Computed properties of Mg5CuO6 (Cmmm)

Mg5CuO6 was built from Mg5ZnO6 (Cmmm; itself made from MgO by substitution) by replacing Zn by Cu.

Method
The geometry is from PBEsol (VASP, 520 eV cutoff) under symmetry constraints. Values from the machine-learned potential MACE-MPA-0 follow a separate relaxation.

Computing times, on virtual CPUs of a shared server
Method | k-points | One run
PBEsol (VASP) | 8×8×8 | 5.9 min on 2 CPUs
MACE-MPA-0 | n/a | under 1 s on 1 CPU
One run is the wall time to compute the 12-atom cell from scratch, at fixed geometry with those k-points, plus any analysis of its bands, orbitals and charges, which differs between methods.

PBEsol often misses the gap of magnetic compounds like this one. Bulk Mg5CuO6 was computed with parallel spins. At its relaxed geometry under PBEsol, one antiparallel start ends within 15 meV per magnetic atom, so the true order is left open.

Structure
The crystal is orthorhombic (Cmmm). Its primitive cell in JSON:
{"lattice_angstrom": [[6.659, 0.0056, 0.0], [-5.3309, -3.9906, 0.0], [0.0, 0.0, -4.201]], "species": ["O", "O", "O", "O", "O", "O", "Mg", "Mg", "Mg", "Mg", "Mg", "Cu"], "fractional": [[0.6684, 0.3316, 0.5], [0.166, 0.834, 0.0], [0.3316, 0.6684, 0.5], [0.834, 0.166, 0.0], [0.0, 0.0, 0.5], [0.5, 0.5, 0.0], [0.0, 0.0, 0.0], [0.666, 0.334, 0.0], [0.1648, 0.8352, 0.5], [0.334, 0.666, 0.0], [0.8352, 0.1648, 0.5], [0.5, 0.5, 0.5]]}

Properties
Property | Method and value
Formation energy (eV/atom) | PBEsol gives −2.438, MACE-MPA-0 gives −2.451
Spin moment per atom (μB) | PBEsol gives 0.04
Volume per atom (Å³) | PBEsol gives 9.29, MACE-MPA-0 gives 9.64
Bulk modulus (GPa) | MACE-MPA-0 gives 157

It has no band gap in PBEsol, and the states at the Fermi level are mainly Cu d and O p.

Stability
At 0 K, MACE-MPA-0 finds no imaginary vibration in a supercell of 24 atoms.